Relaxed structures: WCo3

In WCo3, one W atom in 6 was replaced by V, Zr or Mo. All runs used one cell of 24 atoms, in which the atoms and the lattice relaxed.

WCo3 (P63/mmc), spin-polarized, relaxed in PBE (VASP):
{"group": "P6_3/mmc", "cell": {"a": 5.107, "c": 4.094}, "sites": [["Co", "6h", 0.162, 0.324, 0.25], ["W", "2d", "1/3", "2/3", 0.75]]}

V substituting for W in WCo3 (P63/mmc), 1 in 6, spin-polarized, relaxed in PBE (VASP):
{"group": "R32", "cell": {"a": 8.819, "c": 12.254}, "sites": [["Co", "9d", 0, 0.8283, 0], ["Co", "9e", 0, 0.5054, 0.5], ["Co", "18f", 0.0001, 0.8298, 0.3345], ["Co", "18f", 0.0017, 0.5055, 0.1665], ["V", "3b", 0, 0, 0.5], ["W", "6c", 0, 0, 0.1675], ["W", "9d", 0, 0.3336, 0]]}

Zr substituting for W in WCo3 (P63/mmc), 1 in 6, spin-polarized, relaxed in PBE (VASP):
{"group": "R32", "cell": {"a": 8.889, "c": 12.372}, "sites": [["Co", "9d", 0, 0.8305, 0], ["Co", "9e", 0, 0.5037, 0.5], ["Co", "18f", 0.0014, 0.8246, 0.6696], ["Co", "18f", 0.006, 0.5081, 0.8327], ["W", "6c", 0, 0, 0.1682], ["W", "9d", 0, 0.3352, 0], ["Zr", "3b", 0, 0, 0.5]]}

Mo substituting for W in WCo3 (P63/mmc), 1 in 6, spin-polarized, relaxed in PBE (VASP):
{"group": "R32", "cell": {"a": 8.843, "c": 12.276}, "sites": [["Co", "9d", 0, 0.8287, 0], ["Co", "9e", 0, 0.5048, 0.5], ["Co", "18f", 0, 0.8289, 0.6665], ["Co", "18f", 0.0002, 0.5049, 0.1666], ["Mo", "3b", 0, 0, 0.5], ["W", "6c", 0, 0, 0.1667], ["W", "9d", 0, 0.3335, 0]]}
